Computed properties of ScFe4Ga4Al4 (I4/mmm)

The starting structure is a calculated one, made by putting other elements into a structure from the Materials Project or the Crystallography Open Database and relaxing it with the learned potential PET-OMat.

The geometry is from PBEsol (our DFT code, 420 eV cutoff) under symmetry constraints. Single-point runs followed with TM (VASP). Values from the machine-learned potential PET-OMat-S and r2SCAN (our DFT code) follow a separate relaxation.

Computing times, on virtual CPUs of a shared AMD EPYC server
Method | k-points | One run
PBEsol (our DFT code) | 7×7×7 | 87 s on 2 CPUs
r2SCAN (our DFT code) | 7×7×7 | 81 s on 4 CPUs
TM (VASP) | 7×7×7 | not given
HSE06 (our DFT code) | 7×7×7 | 3.6 min on 16 CPUs
PET-OMat-S | n/a | under 1 s on 1 CPU
PBEsol+DMFT (w2dynamics) | 8×8×8 | not given
One run is the wall time to compute the 13-atom cell from scratch, at fixed geometry with those k-points, plus any analysis of its bands, orbitals and charges, which differs between methods. DMFT's k-points and times are for primitive cells, which can have fewer atoms, and one run covers its bands and all the iterations of its loop.

TM is Tao and Mo's meta-GGA, which comes from an expansion of the density matrix. The density of states is a broadened average over interpolated bands, and can be 20% or more from the value at the Fermi level itself. Bulk ScFe4Ga4Al4 was computed with parallel spins. At its relaxed geometry under PBEsol, one antiparallel start ends within 15 meV per magnetic atom, so the true order is left open.

Tetragonal, I4/mmm (No. 139), with a = 8.469 Å, c = 4.995 Å
Al 8j (0, 0.220, 1/2)
Sc 2a (0, 0, 0)
Fe 8f (1/4, 1/4, 1/4)
Ga 8i (0, 0.330, 0)

Property | Method and value
Formation energy (eV/atom) | PBEsol gives −0.403, PET-OMat-S gives −0.356
Bulk modulus (GPa) | PBEsol gives 135, PET-OMat-S gives 120
Density of states within 0.4 eV of E_F (states/eV per atom) | PBEsol gives 0.57, r2SCAN gives 0.47, TM gives 0.51
Shear modulus (GPa) | PBEsol gives 85, PET-OMat-S gives 72

The hybrid HSE06 in our DFT code disagrees on the density of states within 0.4 eV of E_F, giving 0.31 states/eV per atom.

At 0 K, PBEsol finds no imaginary vibration at the zone centre.